Relaxed structures: ZrSi5N8

A uniaxial stress strained ZrSi5N8 along [100]. Positive strain is tensile. Indices refer to the conventional cell of the ordered crystal (I-4). The atoms and the rest of the lattice relaxed, so that the only stress is the imposed one.

ZrSi5N8 (I-4), -1.6% uniaxial strain along [100], relaxed in PBE (VASP):
{"group": "C2", "cell": {"a": 9.496, "b": 6.633, "c": 6.61, "beta": 134.08}, "sites": [["N", "4c", 0.0371, 0.8565, 0.2682], ["N", "4c", 0.0436, 0.4205, 0.3143], ["N", "4c", 0.2175, 0.1519, 0.1802], ["N", "4c", 0.2429, 0.581, 0.2029], ["Si", "2a", 0, 0.0014, 0], ["Si", "4c", 0.1092, 0.6284, 0.8559], ["Si", "4c", 0.2402, 0.3726, 0.3557], ["Zr", "2b", 0, 0.2269, 0.5]]}

ZrSi5N8 (I-4), -0.8% uniaxial strain along [100], relaxed in PBE (VASP):
{"group": "C2", "cell": {"a": 9.505, "b": 6.637, "c": 6.664, "beta": 134.48}, "sites": [["N", "4c", 0.0373, 0.8547, 0.2655], ["N", "4c", 0.0433, 0.4206, 0.3094], ["N", "4c", 0.2194, 0.1509, 0.1819], ["N", "4c", 0.2473, 0.5802, 0.2064], ["Si", "2a", 0, 0.0008, 0], ["Si", "4c", 0.1103, 0.6283, 0.8591], ["Si", "4c", 0.2426, 0.3723, 0.3568], ["Zr", "2b", 0, 0.235, 0.5]]}

ZrSi5N8 (I-4), +0.8% uniaxial strain along [100], relaxed in PBE (VASP):
{"group": "C2", "cell": {"a": 9.482, "b": 6.657, "c": 6.642, "beta": 134.43}, "sites": [["N", "4c", 0.0371, 0.1454, 0.2655], ["N", "4c", 0.0433, 0.5791, 0.3104], ["N", "4c", 0.2189, 0.8485, 0.1814], ["N", "4c", 0.2467, 0.4201, 0.2061], ["Si", "2a", 0, 0.9991, 0], ["Si", "4c", 0.11, 0.3716, 0.8584], ["Si", "4c", 0.2423, 0.6276, 0.3566], ["Zr", "2b", 0, 0.7662, 0.5]]}

ZrSi5N8 (I-4), +1.6% uniaxial strain along [100], relaxed in PBE (VASP):
{"group": "C2", "cell": {"a": 9.493, "b": 6.634, "c": 6.602, "beta": 134.04}, "sites": [["N", "4c", 0.0371, 0.1434, 0.2685], ["N", "4c", 0.0435, 0.5795, 0.3147], ["N", "4c", 0.2174, 0.848, 0.18], ["N", "4c", 0.2425, 0.419, 0.2027], ["Si", "2a", 0, 0.9985, 0], ["Si", "4c", 0.1091, 0.3716, 0.8557], ["Si", "4c", 0.24, 0.6274, 0.3556], ["Zr", "2b", 0, 0.7739, 0.5]]}

ZrSi5N8 (I-4), +1.6% uniaxial strain along [100], other dimensions held, relaxed in PBE (VASP):
{"group": "C2", "cell": {"a": 9.576, "b": 6.659, "c": 6.717, "beta": 134.55}, "sites": [["N", "4c", 0.0381, 0.1468, 0.2643], ["N", "4c", 0.0436, 0.579, 0.3073], ["N", "4c", 0.2199, 0.8493, 0.1819], ["N", "4c", 0.2491, 0.9204, 0.7911], ["Si", "2a", 0, 0.9992, 0], ["Si", "4c", 0.111, 0.372, 0.8614], ["Si", "4c", 0.2436, 0.6276, 0.3575], ["Zr", "2b", 0, 0.7608, 0.5]]}
